Relaxed structures: Si3H

The hydrogen that caps both faces of a (111) film of Si was replaced by F, Cl or Br. The film has 8 atoms in its cell. They relaxed, at the in-plane lattice that an earlier step gave it.

A sheet of Si3H, relaxed in PBEsol (GPAW):
8
Lattice="3.8469 0 0 -1.9235 3.3315 0 0 0 23.0007" pbc="T T F"
H 0 2.221 6.486
Si 0 2.221 7.996
Si 0 0 8.756
Si 0 0 11.108
Si 1.923 1.111 11.893
Si 1.923 1.111 14.244
Si 0 2.221 15.004
H 0 2.221 16.514

A sheet of Si3H, with F for the outermost H, relaxed in PBEsol (GPAW):
8
Lattice="3.8469 0 0 -1.9235 3.3315 0 0 0 23.3093" pbc="T T F"
F 0 2.221 6.529
Si 0 2.221 8.156
Si 0 0 8.909
Si 0 0 11.263
Si 1.923 1.111 12.046
Si 1.923 1.111 14.4
Si 0 2.221 15.153
F 0 2.221 16.78

A sheet of Si3H, with Cl for the outermost H, relaxed in PBEsol (GPAW):
8
Lattice="3.8469 0 0 -1.9235 3.3315 0 0 0 24.2093" pbc="T T F"
Cl 0 2.221 6.519
Si 0 2.221 8.589
Si 0 0 9.356
Si 0 0 11.712
Si 1.923 1.111 12.497
Si 1.923 1.111 14.853
Si 0 2.221 15.62
Cl 0 2.221 17.69

A sheet of Si3H, with Br for the outermost H, relaxed in PBEsol (GPAW):
8
Lattice="3.8469 0 0 -1.9235 3.3315 0 0 0 24.5693" pbc="T T F"
Br 0 2.221 6.536
Si 0 2.221 8.77
Si 0 0 9.535
Si 0 0 11.892
Si 1.923 1.111 12.678
Si 1.923 1.111 15.034
Si 0 2.221 15.799
Br 0 2.221 18.033
